Relaxed structures: Co2PtAl3

The outermost plane of Al on both faces of a (110) film of Co2PtAl3 was replaced by Si, Ga or Ru. The film has 24 atoms in its cell. They relaxed, at the in-plane lattice that an earlier step gave it.

A (110) film of Co2PtAl3, about 8 Å thick (on the ordered crystal's own axes), spin-polarized, relaxed in PBEsol:
24
Lattice="9.4136 0 0 0 3.9561 0 0 0 18.9324" pbc="T T F"
Al 1.715 0 6.356
Al 7.699 0 6.356
Al 4.707 0 6.451
Pt 0 1.978 6.497
Co 3.223 1.978 6.552
Co 6.19 1.978 6.552
Al 1.762 1.978 8.432
Al 7.652 1.978 8.432
Pt 0 0 8.505
Co 3.201 0 8.497
Co 6.213 0 8.497
Al 4.707 1.978 8.475
Pt 0 1.978 10.428
Co 3.201 1.978 10.436
Co 6.213 1.978 10.436
Al 1.762 0 10.5
Al 4.707 0 10.458
Al 7.652 0 10.5
Pt 0 0 12.436
Co 3.223 0 12.381
Co 6.19 0 12.381
Al 4.707 1.978 12.482
Al 1.715 1.978 12.576
Al 7.699 1.978 12.576

A (110) film of Co2PtAl3, about 8 Å thick (on the ordered crystal's own axes), spin-polarized, relaxed in r2SCAN (doubtful):
24
Lattice="9.4136 0 0 0 3.9561 0 0 0 18.9324" pbc="T T F"
Al 1.679 0 6.344
Al 7.735 0 6.344
Al 4.707 0 6.486
Pt 0 1.978 6.454
Co 3.205 1.978 6.486
Co 6.209 1.978 6.486
Al 1.757 1.978 8.407
Al 7.657 1.978 8.407
Pt 0 0 8.499
Co 3.173 0 8.486
Co 6.24 0 8.486
Al 4.707 1.978 8.458
Pt 0 1.978 10.433
Co 3.173 1.978 10.446
Co 6.24 1.978 10.446
Al 1.757 0 10.526
Al 4.707 0 10.474
Al 7.657 0 10.526
Co 3.205 0 12.447
Co 6.209 0 12.447
Al 4.707 1.978 12.446
Pt 0 0 12.478
Al 1.679 1.978 12.588
Al 7.735 1.978 12.588

A (110) film of Co2PtAl3, about 8 Å thick (on the ordered crystal's own axes), with Si for the outermost Al, spin-polarized, relaxed in PBEsol:
24
Lattice="9.4136 0 0 0 3.9561 0 0 0 19.2197" pbc="T T F"
Si 1.832 0 6.664
Si 4.707 0 6.707
Si 7.582 0 6.664
Pt 0 1.978 6.679
Co 3.272 1.978 6.726
Co 6.141 1.978 6.726
Pt 0 0 8.628
Co 3.224 0 8.596
Co 6.189 0 8.596
Al 1.762 1.978 8.584
Al 4.707 1.978 8.642
Al 7.652 1.978 8.584
Al 1.762 0 10.636
Al 4.707 0 10.578
Al 7.652 0 10.636
Pt 0 1.978 10.592
Co 3.224 1.978 10.624
Co 6.189 1.978 10.624
Pt 0 0 12.541
Co 3.272 0 12.494
Co 6.141 0 12.494
Si 4.707 1.978 12.512
Si 1.832 1.978 12.556
Si 7.582 1.978 12.556

A (110) film of Co2PtAl3, about 8 Å thick (on the ordered crystal's own axes), with Si for the outermost Al, spin-polarized, relaxed in r2SCAN (doubtful):
24
Lattice="9.4136 0 0 0 3.9561 0 0 0 19.2197" pbc="T T F"
Si 1.749 0 6.623
Si 7.664 0 6.623
Pt 0 1.978 6.611
Co 3.22 1.978 6.594
Co 6.194 1.978 6.594
Si 4.707 0 6.736
Pt 0 0 8.602
Co 3.181 0 8.559
Co 6.232 0 8.559
Al 1.75 1.978 8.566
Al 4.707 1.978 8.628
Al 7.664 1.978 8.566
Al 4.707 0 10.592
Pt 0 1.978 10.618
Al 1.75 0 10.653
Al 7.664 0 10.653
Co 3.181 1.978 10.66
Co 6.232 1.978 10.66
Si 4.707 1.978 12.483
Pt 0 0 12.609
Co 3.22 0 12.626
Co 6.194 0 12.626
Si 1.749 1.978 12.597
Si 7.664 1.978 12.597

A (110) film of Co2PtAl3, about 8 Å thick (on the ordered crystal's own axes), with Ga for the outermost Al, spin-polarized, relaxed in PBEsol:
24
Lattice="9.4136 0 0 0 3.9561 0 0 0 19.2197" pbc="T T F"
Ga 1.748 0 6.444
Ga 7.665 0 6.444
Ga 4.707 0 6.551
Pt 0 1.978 6.657
Co 3.241 1.978 6.697
Co 6.172 1.978 6.697
Co 3.204 0 8.641
Co 6.21 0 8.641
Al 1.758 1.978 8.58
Al 4.707 1.978 8.633
Al 7.655 1.978 8.58
Pt 0 0 8.655
Al 1.758 0 10.64
Al 4.707 0 10.587
Al 7.655 0 10.64
Pt 0 1.978 10.564
Co 3.204 1.978 10.578
Co 6.21 1.978 10.578
Co 3.241 0 12.522
Co 6.172 0 12.522
Pt 0 0 12.563
Ga 4.707 1.978 12.669
Ga 1.748 1.978 12.776
Ga 7.665 1.978 12.776

A (110) film of Co2PtAl3, about 8 Å thick (on the ordered crystal's own axes), with Ga for the outermost Al, spin-polarized, relaxed in r2SCAN (doubtful):
24
Lattice="9.4136 0 0 0 3.9561 0 0 0 19.2197" pbc="T T F"
Ga 1.709 0 6.417
Ga 7.705 0 6.417
Ga 4.707 0 6.599
Pt 0 1.978 6.614
Co 3.203 1.978 6.628
Co 6.211 1.978 6.628
Co 3.178 0 8.633
Co 6.236 0 8.633
Al 1.752 1.978 8.559
Al 4.707 1.978 8.611
Al 7.662 1.978 8.559
Pt 0 0 8.65
Al 4.707 0 10.609
Pt 0 1.978 10.57
Co 3.178 1.978 10.587
Co 6.236 1.978 10.587
Al 1.752 0 10.661
Al 7.662 0 10.661
Pt 0 0 12.606
Co 3.203 0 12.591
Co 6.211 0 12.591
Ga 4.707 1.978 12.621
Ga 1.709 1.978 12.803
Ga 7.705 1.978 12.803

A (110) film of Co2PtAl3, about 8 Å thick (on the ordered crystal's own axes), with Ru for the outermost Al, spin-polarized, relaxed in PBEsol:
24
Lattice="9.4136 0 0 0 3.9561 0 0 0 19.2197" pbc="T T F"
Ru 1.897 0 6.599
Ru 4.707 0 6.6
Ru 7.516 0 6.599
Co 3.288 1.978 6.624
Co 6.126 1.978 6.624
Pt 0 1.978 6.658
Al 1.72 1.978 8.527
Al 7.693 1.978 8.527
Pt 0 0 8.627
Co 3.236 0 8.636
Co 6.177 0 8.636
Al 4.707 1.978 8.588
Al 4.707 0 10.631
Pt 0 1.978 10.593
Co 3.236 1.978 10.583
Co 6.177 1.978 10.583
Al 1.72 0 10.693
Al 7.693 0 10.693
Pt 0 0 12.562
Co 3.288 0 12.596
Co 6.126 0 12.596
Ru 1.897 1.978 12.62
Ru 4.707 1.978 12.62
Ru 7.516 1.978 12.62

A (110) film of Co2PtAl3, about 8 Å thick (on the ordered crystal's own axes), with Ru for the outermost Al, spin-polarized, relaxed in r2SCAN (doubtful):
24
Lattice="9.4136 0 0 0 3.9561 0 0 0 19.2197" pbc="T T F"
Ru 1.807 0 6.493
Ru 7.607 0 6.493
Ru 4.707 0 6.638
Pt 0 1.978 6.582
Co 3.247 1.978 6.575
Co 6.167 1.978 6.575
Al 1.685 1.978 8.512
Al 7.729 1.978 8.512
Pt 0 0 8.61
Co 3.147 0 8.601
Co 6.267 0 8.601
Al 4.707 1.978 8.598
Al 4.707 0 10.622
Pt 0 1.978 10.61
Co 3.147 1.978 10.619
Co 6.267 1.978 10.619
Al 1.685 0 10.708
Al 7.729 0 10.708
Pt 0 0 12.637
Co 3.247 0 12.645
Co 6.167 0 12.645
Ru 4.707 1.978 12.581
Ru 1.807 1.978 12.727
Ru 7.607 1.978 12.727
